Relaxed structures: ZnS

Films of ZnS with (10-10) faces were cut to different thicknesses. Each has the bulk's composition, and bare surfaces. The in-plane lattice was held at the bulk's, and all atoms relaxed.

ZnS (P63mc), relaxed in LDA (Quantum ESPRESSO):
{"group": "P6_3mc", "cell": {"a": 3.743, "c": 18.377}, "sites": [["S", "2a", 0, 0, 0.1251], ["S", "2b", "1/3", "2/3", 0.2916], ["S", "2b", "1/3", "2/3", 0.9581], ["Zn", "2a", 0, 0, 0], ["Zn", "2b", "1/3", "2/3", 0.1669], ["Zn", "2b", "1/3", "2/3", 0.8333]]}

The (10-10) surface of ZnS (P63mc), 4.3 Å film, relaxed in LDA (Quantum ESPRESSO):
16
Lattice="3.7411 0 0 0 18.3708 0 0 0 16.234" pbc="T T F"
S 1.871 16.261 6.175
S 1.871 6.63 6.594
S 0 13.183 6.88
Zn 1.871 18.295 6.865
Zn 1.871 8.565 7.274
Zn 0 15.464 7.364
S 0 1.103 7.559
Zn 1.871 12.351 7.604
Zn 0 3.165 8.63
S 1.871 10.289 8.675
Zn 1.871 6.278 8.869
Zn 0 17.751 8.96
S 1.871 3.997 9.354
Zn 0 9.109 9.369
S 0 15.815 9.64
S 0 7.076 10.059

The (10-10) surface of ZnS (P63mc), 7.5 Å film, relaxed in LDA (Quantum ESPRESSO):
28
Lattice="3.7411 0 0 0 18.3708 0 0 0 19.4679" pbc="T T F"
S 1.871 16.045 6.24
S 1.871 6.811 6.415
Zn 1.871 18.079 6.898
Zn 1.871 8.69 7.261
S 0 13.016 7.304
Zn 0 15.287 7.338
S 0 0.883 7.405
Zn 0 2.988 8.14
Zn 1.871 12.538 8.391
Zn 1.871 6.31 8.605
S 1.871 3.967 8.774
S 1.871 10.158 8.846
Zn 0 0.006 9.615
S 0 16.111 9.585
S 0 6.926 9.883
Zn 0 9.191 9.853
S 1.871 0.973 10.622
S 1.871 13.153 10.694
Zn 1.871 15.496 10.863
Zn 1.871 3.352 11.077
Zn 0 12.174 11.328
Zn 0 6.101 12.13
S 0 10.069 12.063
S 0 3.831 12.164
Zn 1.871 17.876 12.207
Zn 1.871 8.894 12.57
S 1.871 15.996 13.053
S 1.871 6.859 13.228

The (10-10) surface of ZnS (P63mc), 10.8 Å film, relaxed in LDA (Quantum ESPRESSO):
40
Lattice="3.7411 0 0 0 18.3708 0 0 0 22.7019" pbc="T T F"
S 1.871 16.019 6.235
S 1.871 6.803 6.366
Zn 1.871 18.038 6.934
Zn 1.871 8.69 7.213
S 0 12.976 7.327
Zn 0 15.226 7.301
S 0 0.821 7.47
Zn 0 2.94 8.11
Zn 1.871 12.512 8.441
Zn 1.871 6.296 8.543
S 1.871 3.946 8.727
S 1.871 10.135 8.806
S 0 16.087 9.574
Zn 0 18.341 9.717
S 0 6.935 9.8
Zn 0 9.227 9.841
S 1.871 0.852 10.713
S 1.871 13.088 10.717
Zn 1.871 15.396 10.718
Zn 1.871 3.156 10.954
Zn 0 12.342 11.748
S 0 3.902 11.985
Zn 0 6.21 11.984
S 0 10.037 11.989
Zn 1.871 0.042 12.861
S 1.871 16.12 12.902
Zn 1.871 9.155 12.985
S 1.871 6.901 13.128
S 0 0.95 13.896
S 0 13.131 13.975
Zn 0 15.481 14.159
Zn 0 3.327 14.261
Zn 1.871 12.125 14.592
S 1.871 10.007 15.231
S 1.871 3.791 15.375
Zn 1.871 6.04 15.4
Zn 0 17.875 15.489
Zn 0 8.853 15.768
S 0 15.989 16.336
S 0 6.834 16.467
